Relaxed structures: Hf2CoCuGe2

In Hf2CoCuGe2, one Co atom in 4 was replaced by Ni or Ru. All runs used one cell of 24 atoms, in which the atoms and the lattice relaxed.

Ni substituting for Co in Hf2CoCuGe2 (R3m), 1 in 4, relaxed in PBEsol:
{"group": "R3m", "cell": {"a": 8.237, "c": 20.184}, "sites": [["Co", "9b", 0.0008, 0.5004, 0.3758], ["Cu", "3a", 0, 0, 0.8753], ["Cu", "9b", 0.0001, 0.5, 0.8752], ["Ge", "3a", 0, 0, 0.2515], ["Ge", "3a", 0, 0, 0.7473], ["Ge", "9b", 0.0019, 0.501, 0.7473], ["Ge", "9b", 0.167, 0.334, 0.586], ["Hf", "3a", 0, 0, 0.003], ["Hf", "3a", 0, 0, 0.4971], ["Hf", "9b", 0.0013, 0.5007, 0.4959], ["Hf", "9b", 0.168, 0.336, 0.3366], ["Ni", "3a", 0, 0, 0.3754]]}

Ru substituting for Co in Hf2CoCuGe2 (R3m), 1 in 4, relaxed in PBEsol:
{"group": "R3m", "cell": {"a": 8.288, "c": 20.341}, "sites": [["Co", "9b", 0.0001, 0.5001, 0.1237], ["Cu", "3a", 0, 0, 0.6251], ["Cu", "9b", 0.1672, 0.3345, 0.9584], ["Ge", "3a", 0, 0, 0.25], ["Ge", "3a", 0, 0, 0.7515], ["Ge", "9b", 0.0023, 0.5011, 0.2478], ["Ge", "9b", 0.1693, 0.3385, 0.0859], ["Hf", "3a", 0, 0, 0.4969], ["Hf", "3a", 0, 0, 0.9998], ["Hf", "9b", 0.0014, 0.5007, 0.0042], ["Hf", "9b", 0.0096, 0.5048, 0.4974], ["Ru", "3a", 0, 0, 0.1244]]}
